Relaxed structures: KAsO3

Hydrostatic pressure was applied to KAsO3. The atoms and the lattice relaxed at each pressure.

KAsO3 (Fd-3m), relaxed in PBE (Quantum ESPRESSO):
{"group": "Fd-3m", "origin": 2, "cell": {"a": 10.081}, "sites": [["As", "16d", 0, 0, 0.5], ["K", "16c", 0, 0, 0], ["O", "48f", 0.0694, 0.375, 0.875]]}

KAsO3 (Fd-3m), at 4 GPa, relaxed in PBE (Quantum ESPRESSO):
{"group": "Fd-3m", "origin": 2, "cell": {"a": 9.977}, "sites": [["As", "16d", 0, 0, 0.5], ["K", "16c", 0, 0, 0], ["O", "48f", 0.0697, 0.375, 0.875]]}

KAsO3 (Fd-3m), at 8 GPa, relaxed in PBE (Quantum ESPRESSO):
{"group": "Fd-3m", "origin": 2, "cell": {"a": 9.885}, "sites": [["As", "16d", 0, 0, 0.5], ["K", "16c", 0, 0, 0], ["O", "48f", 0.07, 0.375, 0.875]]}

KAsO3 (Fd-3m), at 12 GPa, relaxed in PBE (Quantum ESPRESSO):
{"group": "Fd-3m", "origin": 2, "cell": {"a": 9.806}, "sites": [["As", "16d", 0, 0, 0.5], ["K", "16c", 0, 0, 0], ["O", "48f", 0.0702, 0.375, 0.875]]}

KAsO3 (Fd-3m), at 16 GPa, relaxed in PBE (Quantum ESPRESSO):
{"group": "Fd-3m", "origin": 2, "cell": {"a": 9.736}, "sites": [["As", "16d", 0, 0, 0.5], ["K", "16c", 0, 0, 0], ["O", "48f", 0.0705, 0.375, 0.875]]}
